Computed properties of SrTa2Nb2O11 (Cm)

This crystal was modelled from SrTa2V2O11 (Cm) by replacing V by Nb.

How was it computed?
The geometry is from HSE06 (VASP, 520 eV cutoff) under symmetry constraints. Values from r2SCAN (VASP) and the machine-learned potential PET-MAD-S 1.6 follow a separate relaxation.

Computing times, on virtual CPUs of a shared Intel Xeon server
Method | k-points | One run
HSE06 (VASP) | 3×3×2 | 17 min on 16 CPUs
r2SCAN (VASP) | 6×6×3 | 4 min on 8 CPUs
rSCAN (VASP) | 6×6×3 | 6.8 min on 4 CPUs
PET-MAD-S 1.6 | n/a | under 1 s on 1 CPU
One run is the wall time to compute the 16-atom cell from scratch, at fixed geometry with those k-points, plus any analysis of its bands, orbitals and charges, which differs between methods. Semilocal runs correct the energies, forces and stresses of HSE06 (VASP) for a coarse k-mesh, and a single run's time leaves them out.

The HSE06 k-mesh is coarse, which can put its gap about 0.1 eV off.

What does the calculation predict?
Property | Method and value
Band gap (eV) | HSE06 gives 4.78, r2SCAN gives 3.77
Formation energy (eV/atom) | HSE06 gives −2.956, r2SCAN gives −3.081
Volume per atom (Å³) | HSE06 gives 15.73, r2SCAN gives 15.60, PET-MAD-S 1.6 gives 15.53
Harmonic-mean electron mass (m_e) | r2SCAN gives 3.592

In HSE06 the valence edge is mainly O p; the conduction edge is mainly Ta d. PBEsol in the program VASP disagrees on the harmonic-mean electron mass, giving 1.061 m_e.

What is known of its stability?
At 0 K, PET-MAD-S 1.6 finds a vibration that is very soft or unstable.

Where are the atoms?
The crystal is monoclinic (Cm). Its primitive cell in fractional coordinates:
a, b, c = 5.661, 5.661, 9.498 Å; α, β, γ = 106.54°, 106.54°, 61.18°
O 0.2387 0.2387 0.286
O 0.2582 0.2582 0.9995
O 0.5854 0.5854 0.0026
O 0.7512 0.7512 0.7879
O 0.9312 0.9312 0.4716
O 0.9369 0.4446 0.5144
O 0.4446 0.9369 0.5144
O 0.2075 0.7557 0.2281
O 0.7557 0.2075 0.2281
O 0.1966 0.7338 0.7382
O 0.7338 0.1966 0.7382
Nb 0.3729 0.3729 0.188
Nb 0.5679 0.5679 0.8116
Sr 0.9997 0.9997 0.9982
Ta 0.09 0.09 0.3939
Ta 0.8233 0.8233 0.6061